Relaxed structures: TiAu

The amount of Ag in TiAu was varied, by putting it in place of one Au atom in cells of 32, 16 and 8 atoms. In each cell the atoms and the lattice relaxed.

TiAu (P4/nmm), relaxed in optB88-vdW (SIESTA):
{"group": "P4/nmm", "origin": 2, "cell": {"a": 3.321, "c": 6.167}, "sites": [["Au", "2c", 0.25, 0.25, 0.3596], ["Ti", "2c", 0.25, 0.25, 0.8679]]}

Ag substituting for Au in TiAu (P4/nmm), 6.25% Ag, relaxed in r2SCAN (our DFT code):
{"group": "I4mm", "cell": {"a": 9.388, "c": 12.217}, "sites": [["Ag", "2a", 0, 0, 0.4398], ["Au", "2a", 0, 0, 0.9446], ["Au", "4b", 0, 0.5, 0.4445], ["Au", "8c", 0.2483, 0.2483, 0.4451], ["Au", "8d", 0, 0.2491, 0.305], ["Au", "8d", 0, 0.2501, 0.8058], ["Ti", "2a", 0, 0, 0.1905], ["Ti", "2a", 0, 0, 0.6932], ["Ti", "4b", 0, 0.5, 0.1929], ["Ti", "8c", 0.2499, 0.2499, 0.1931], ["Ti", "8d", 0, 0.2502, 0.0569], ["Ti", "8d", 0, 0.2509, 0.5584]]}

Ag substituting for Au in TiAu (P4/nmm), 6.25% Ag, relaxed in PBEsol (our DFT code):
{"group": "I4mm", "cell": {"a": 9.334, "c": 12.062}, "sites": [["Ag", "2a", 0, 0, 0.4398], ["Au", "2a", 0, 0, 0.9444], ["Au", "4b", 0, 0.5, 0.4443], ["Au", "8c", 0.2486, 0.2486, 0.4448], ["Au", "8d", 0, 0.2492, 0.3053], ["Au", "8d", 0, 0.2501, 0.806], ["Ti", "2a", 0, 0, 0.1906], ["Ti", "2a", 0, 0, 0.6929], ["Ti", "4b", 0, 0.5, 0.1926], ["Ti", "8c", 0.25, 0.25, 0.1929], ["Ti", "8d", 0, 0.2502, 0.0572], ["Ti", "8d", 0, 0.2506, 0.5584]]}

Ag substituting for Au in TiAu (P4/nmm), 6.25% Ag, relaxed in HSE06 (our DFT code):
{"group": "I4mm", "cell": {"a": 9.289, "c": 12.391}, "sites": [["Ag", "2a", 0, 0, 0.4394], ["Au", "2a", 0, 0, 0.9443], ["Au", "4b", 0, 0.5, 0.4443], ["Au", "8c", 0.2485, 0.2485, 0.4447], ["Au", "8d", 0, 0.2495, 0.3053], ["Au", "8d", 0, 0.2502, 0.8061], ["Ti", "2a", 0, 0, 0.1898], ["Ti", "2a", 0, 0, 0.6924], ["Ti", "4b", 0, 0.5, 0.1918], ["Ti", "8c", 0.2499, 0.2499, 0.1921], ["Ti", "8d", 0, 0.2502, 0.058], ["Ti", "8d", 0, 0.2509, 0.5594]]}

Ag substituting for Au in TiAu (P4/nmm), 12.5% Ag, relaxed in r2SCAN (our DFT code):
{"group": "I4mm", "cell": {"a": 6.633, "c": 12.236}, "sites": [["Ag", "2a", 0, 0, 0.4355], ["Au", "2a", 0, 0, 0.9305], ["Au", "4b", 0, 0.5, 0.4296], ["Au", "8c", 0.2494, 0.2494, 0.5695], ["Ti", "2a", 0, 0, 0.1823], ["Ti", "2a", 0, 0, 0.6836], ["Ti", "4b", 0, 0.5, 0.1814], ["Ti", "8c", 0.2496, 0.2496, 0.8171]]}

Ag substituting for Au in TiAu (P4/nmm), 12.5% Ag, relaxed in PBEsol (our DFT code):
{"group": "I4mm", "cell": {"a": 6.594, "c": 12.082}, "sites": [["Ag", "2a", 0, 0, 0.9354], ["Au", "2a", 0, 0, 0.4308], ["Au", "4b", 0, 0.5, 0.43], ["Au", "8c", 0.2494, 0.2494, 0.0692], ["Ti", "2a", 0, 0, 0.1838], ["Ti", "2a", 0, 0, 0.6824], ["Ti", "4b", 0, 0.5, 0.1817], ["Ti", "8c", 0.2498, 0.2498, 0.3169]]}

Ag substituting for Au in TiAu (P4/nmm), 12.5% Ag, relaxed in HSE06 (our DFT code):
{"group": "I4mm", "cell": {"a": 6.56, "c": 12.426}, "sites": [["Ag", "2a", 0, 0, 0.4359], ["Au", "2a", 0, 0, 0.9307], ["Au", "4b", 0, 0.5, 0.4301], ["Au", "8c", 0.2498, 0.2498, 0.5692], ["Ti", "2a", 0, 0, 0.1834], ["Ti", "2a", 0, 0, 0.6842], ["Ti", "4b", 0, 0.5, 0.1825], ["Ti", "8c", 0.2494, 0.2494, 0.816]]}

Ag substituting for Au in TiAu (P4/nmm), 25% Ag, relaxed in r2SCAN (our DFT code):
8
Lattice="-3.3043 -3.3043 0 3.3043 -3.3043 0 0 3.3043 6.1593" pbc="T T T"
Ti -1.652 -3.304 0.819
Ti 1.652 -3.304 0.843
Au 0 -4.956 2.229
Au 0 -1.652 2.229
Ag 1.652 0 3.873
Au -1.652 0 3.952
Ti 0 -1.652 5.347
Ti 0 1.652 5.347

Ag substituting for Au in TiAu (P4/nmm), 25% Ag, relaxed in PBEsol (our DFT code):
8
Lattice="-3.2853 -3.2853 0 3.2853 -3.2853 0 0 3.2853 6.08" pbc="T T T"
Ti -1.643 -3.285 0.808
Ti 1.643 -3.285 0.829
Au 0 -4.928 2.204
Au 0 -1.643 2.204
Ag 1.643 0 3.824
Au -1.643 0 3.895
Ti 0 -1.643 5.278
Ti 0 1.643 5.278

Ag substituting for Au in TiAu (P4/nmm), 25% Ag, relaxed in LDA (VASP):
8
Lattice="-3.2574 -3.2574 0 3.2574 -3.2574 0 0 3.2574 6.0213" pbc="T T T"
Ti -1.629 -3.257 0.797
Ti 1.629 -3.257 0.815
Au 0 -4.886 2.181
Au 0 -1.629 2.181
Ag 1.629 0 3.791
Au -1.629 0 3.861
Ti 0 -1.629 5.229
Ti 0 1.629 5.229

Ag substituting for Au in TiAu (P4/nmm), 25% Ag, relaxed in HSE06 (our DFT code):
8
Lattice="-3.2658 -3.2658 0 3.2658 -3.2658 0 0 3.2658 6.2717" pbc="T T T"
Ti -1.633 -3.266 0.819
Ti 1.633 -3.266 0.842
Au 0 -4.899 2.269
Au 0 -1.633 2.269
Ag 1.633 0 3.942
Au -1.633 0 4.02
Ti 0 -1.633 5.463
Ti 0 1.633 5.463

Ag substituting for Au in TiAu (P4/nmm), 25% Ag, relaxed in optB88-vdW (SIESTA):
8
Lattice="-3.3009 -3.3009 0 3.3009 -3.3009 0 0 3.3009 6.2384" pbc="T T T"
Ti -1.65 -3.301 0.809
Ti 1.65 -3.301 0.83
Au 0 -4.951 2.252
Au 0 -1.65 2.252
Ag 1.65 0 3.936
Au -1.65 0 4.006
Ti 0 -1.65 5.434
Ti 0 1.65 5.434
